Monoclinic Fe3Pt2Pd3Ag4 from first principles

Fe3Pt2Pd3Ag4 was built from Fe3Pt2Pd3Ni4 (P2/m; itself made from Ni3Fe by substitution) by replacing Ni by Ag.

Method
PBEsol: plane-wave DFT, gave the structure
PET-OMat-S: machine-learned potential, relaxed for itself
r2SCAN: meta-GGA DFT, at the PBEsol geometry

Computing times, on virtual CPUs of a shared Intel Xeon (Granite Rapids) server
Method | k-points | One run
PBEsol | 6×9×4 | 2.6 min on 8 CPUs
r2SCAN | 6×9×4 | 2.2 min on 12 CPUs
PET-OMat-S | n/a | under 1 s on 1 CPU
One run is the wall time to compute the 12-atom cell from scratch, at fixed geometry with those k-points, plus any analysis of its bands, orbitals and charges, which differs between methods.

Bulk Fe3Pt2Pd3Ag4 was computed with parallel spins. At its relaxed geometry under PBEsol, the lower of two antiparallel starts ends about 40 meV per magnetic atom lower, so the moment, gap and stability given are not the ground state's.

Structure
The crystal is monoclinic (P2/m). Its primitive cell in extended XYZ format, in Å:
12
Lattice="-5.5738 0 0.1724 0 -3.8034 0 2.5289 0 8.2745" pbc="T T T"
Fe -2.858 0 5.686
Fe -0.187 0 2.761
Fe -2.787 0 0.086
Ag -2.915 0 2.902
Ag -4.25 -1.902 1.524
Ag -0.13 0 5.545
Ag 1.205 -1.902 6.923
Pd 1.264 -1.902 4.137
Pd -1.522 -1.902 4.223
Pd 0 0 0
Pt -1.452 -1.902 1.445
Pt -1.593 -1.902 7.002

Properties
Method | Formation energy (eV/atom) | Spin moment per atom (μB) | Volume per atom (Å³) | Bulk modulus (GPa)
PBEsol | 0.084 | 0.96 | 14.76 | n/a
PET-OMat-S | 0.041 | n/a | 15.52 | 139
r2SCAN | n/a | 0.98 | n/a | n/a

It has no band gap in PBEsol, and the states at the Fermi level are mainly Fe d.

Stability
At 0 K, PET-OMat-S finds no imaginary vibration in a supercell of 48 atoms. In PBEsol it is unstable against its elements.